ZnOsAs2 (R3m)

This crystal was modelled from ZnRuAs2 (R3m; itself made from InP by substitution) by replacing Ru by Os.

The geometry is from PBEsol (Quantum ESPRESSO, 45 Ry cutoff) under symmetry constraints. Values from the machine-learned potential MACE-MPA-0 follow a separate relaxation.

Computing times, on virtual CPUs of a shared server
Method | k-points | One run
PBEsol (Quantum ESPRESSO) | 11×11×11 | 2.4 min on 6 CPUs
MACE-MPA-0 | n/a | under 1 s on 1 CPU
One run is the wall time to compute the 4-atom cell from scratch, at fixed geometry with those k-points, plus any analysis of its bands, orbitals and charges, which differs between methods.

The density of states is a broadened average over interpolated bands, and can be 20% or more from the value at the Fermi level itself. The Fermi velocity is from interpolated bands, which at times puts it 10 to 20% too low.

data_ZnOsAs2
_symmetry_space_group_name_H-M 'R3m'
_symmetry_Int_Tables_number 160
_cell_length_a 3.931
_cell_length_b 3.931
_cell_length_c 19.053
_cell_angle_alpha 90
_cell_angle_beta 90
_cell_angle_gamma 120
loop_
_atom_site_label
_atom_site_fract_x
_atom_site_fract_y
_atom_site_fract_z
Zn1 0 0 0.4979
As1 0 0 0.1225
As2 0 0 0.6304
Os1 0 0 0.9992

Formation energy (eV/atom): PBEsol gives 0.407, MACE-MPA-0 gives 0.248
Volume per atom (Å³): PBEsol gives 21.25, MACE-MPA-0 gives 22.83
Density of states at E_F (states/eV per atom): PBEsol gives 0.78
Mean Fermi velocity (10⁵ m/s): PBEsol gives 3.5

It has no band gap in PBEsol, and the states at the Fermi level are mainly Os d and As p.

At 0 K, MACE-MPA-0 finds almost no stiffness against one strain. In PBEsol it is unstable against its elements.